Relaxed structures: CdZn2O3

In CdZn2O3, one Zn atom in 12 (site 3 of 4) was replaced by Li, Mg or Fe. All runs used one cell of 36 atoms, in which the atoms and the lattice relaxed.

CdZn2O3 (P3m1), relaxed in PBE (VASP):
{"group": "P3m1", "cell": {"a": 3.383, "c": 16.76}, "sites": [["Cd", "1c", "2/3", "1/3", 0.0022], ["Cd", "1c", "2/3", "1/3", 0.6573], ["O", "1b", "1/3", "2/3", 0.0598], ["O", "1b", "1/3", "2/3", 0.3687], ["O", "1b", "1/3", "2/3", 0.7148], ["O", "1c", "2/3", "1/3", 0.2137], ["O", "1c", "2/3", "1/3", 0.5237], ["O", "1c", "2/3", "1/3", 0.8688], ["Zn", "1b", "1/3", "2/3", 0.1776], ["Zn", "1b", "1/3", "2/3", 0.4876], ["Zn", "1b", "1/3", "2/3", 0.8326], ["Zn", "1c", "2/3", "1/3", 0.3326]]}

Li substituting for Zn (site 3 of 4) in CdZn2O3 (P3m1), 1 in 12, relaxed in PBE (VASP):
{"group": "P31m", "cell": {"a": 5.854, "c": 16.726}, "sites": [["Cd", "3c", 0, 0.6668, 0.3427], ["Cd", "3c", 0, 0.671, 0.9962], ["Li", "1a", 0, 0, 0.8237], ["O", "1a", 0, 0, 0.2845], ["O", "1a", 0, 0, 0.6326], ["O", "1a", 0, 0, 0.9393], ["O", "2b", "1/3", "2/3", 0.2846], ["O", "2b", "1/3", "2/3", 0.6314], ["O", "2b", "1/3", "2/3", 0.9404], ["O", "3c", 0, 0.6533, 0.7872], ["O", "3c", 0, 0.6664, 0.1302], ["O", "3c", 0, 0.6671, 0.4761], ["Zn", "1a", 0, 0, 0.1666], ["Zn", "1a", 0, 0, 0.5136], ["Zn", "2b", "1/3", "2/3", 0.1667], ["Zn", "2b", "1/3", "2/3", 0.5128], ["Zn", "2b", "1/3", "2/3", 0.8213], ["Zn", "3c", 0, 0.6665, 0.67]]}

Mg substituting for Zn (site 3 of 4) in CdZn2O3 (P3m1), 1 in 12, relaxed in PBE (VASP):
{"group": "P31m", "cell": {"a": 5.861, "c": 16.742}, "sites": [["Cd", "3c", 0, 0.6668, 0.3427], ["Cd", "3c", 0, 0.6679, 0.9975], ["Mg", "1a", 0, 0, 0.822], ["O", "1a", 0, 0, 0.2852], ["O", "1a", 0, 0, 0.6324], ["O", "1a", 0, 0, 0.9393], ["O", "2b", "1/3", "2/3", 0.2852], ["O", "2b", "1/3", "2/3", 0.6312], ["O", "2b", "1/3", "2/3", 0.9401], ["O", "3c", 0, 0.6667, 0.1312], ["O", "3c", 0, 0.667, 0.4765], ["O", "3c", 0, 0.6685, 0.7866], ["Zn", "1a", 0, 0, 0.1673], ["Zn", "1a", 0, 0, 0.5132], ["Zn", "2b", "1/3", "2/3", 0.1672], ["Zn", "2b", "1/3", "2/3", 0.5122], ["Zn", "2b", "1/3", "2/3", 0.8219], ["Zn", "3c", 0, 0.6649, 0.6678]]}

Fe substituting for Zn (site 3 of 4) in CdZn2O3 (P3m1), 1 in 12, spin-polarized, relaxed in PBE (VASP):
{"group": "P31m", "cell": {"a": 5.856, "c": 16.78}, "sites": [["Cd", "3c", 0, 0.3321, 0.001], ["Cd", "3c", 0, 0.334, 0.6564], ["Fe", "1a", 0, 0, 0.1801], ["O", "1a", 0, 0, 0.0685], ["O", "1a", 0, 0, 0.3674], ["O", "1a", 0, 0, 0.7139], ["O", "2b", "1/3", "2/3", 0.0608], ["O", "2b", "1/3", "2/3", 0.3663], ["O", "2b", "1/3", "2/3", 0.7147], ["O", "3c", 0, 0.3232, 0.2135], ["O", "3c", 0, 0.3323, 0.8696], ["O", "3c", 0, 0.3338, 0.521], ["Zn", "1a", 0, 0, 0.4887], ["Zn", "1a", 0, 0, 0.8308], ["Zn", "2b", "1/3", "2/3", 0.1768], ["Zn", "2b", "1/3", "2/3", 0.4881], ["Zn", "2b", "1/3", "2/3", 0.8318], ["Zn", "3c", 0, 0.333, 0.3357]]}
